YAu6Al (C2/m)

The starting structure is a calculated one from the Alexandria database (agm005827330).

The geometry is from PBEsol (420 eV cutoff) under symmetry constraints. Values from the machine-learned potential PET-OMAD-S and r2SCAN follow a separate relaxation.

Computing times, on virtual CPUs of a shared AMD EPYC server
Method | k-points | One run
PBEsol | 10×10×5 | 1.9 min on 1 CPU
r2SCAN | 10×10×5 | 1.9 min on 1 CPU
HSE06 | 10×10×5 | 92 s on 12 CPUs
PET-OMAD-S | n/a | under 1 s on 1 CPU
One run is the wall time to compute the 8-atom cell from scratch, at fixed geometry with those k-points, plus any analysis of its bands, orbitals and charges, which differs between methods.

The density of states is a broadened average over interpolated bands, and can be 20% or more from the value at the Fermi level itself.

Property | PBEsol | PET-OMAD-S | r2SCAN
Formation energy (eV/atom) | −0.471 | −0.460 | −0.463
Volume per atom (Å³) | 17.78 | 17.73 | 18.30
Bulk modulus (GPa) | 138 | 128 | 124
Density of states at E_F (states/eV per atom) | 0.30 | n/a | 0.28
Shear modulus (GPa) | 28 | 19 | 23
Debye temperature from elasticity (K) | 175 | 146 | 159
Highest phonon at Γ (cm⁻¹) | 265 | 236 | 278

It has no band gap in PBEsol. It has none in HSE06 either.

At 0 K, PBEsol finds no imaginary vibration at the zone centre, though PET-OMAD-S finds a vibration that is very soft or unstable.

data_YAu6Al
_symmetry_space_group_name_H-M 'C2/m'
_symmetry_Int_Tables_number 12
_cell_length_a 9.226
_cell_length_b 4.302
_cell_length_c 7.859
_cell_angle_alpha 90
_cell_angle_beta 114.23
_cell_angle_gamma 90
loop_
_atom_site_label
_atom_site_fract_x
_atom_site_fract_y
_atom_site_fract_z
Al1 0 0 0.5
Y1 0 0 0
Au1 0.227 0 0.3811
Au2 0.7477 0 0.1414
Au3 0.4839 0 0.2678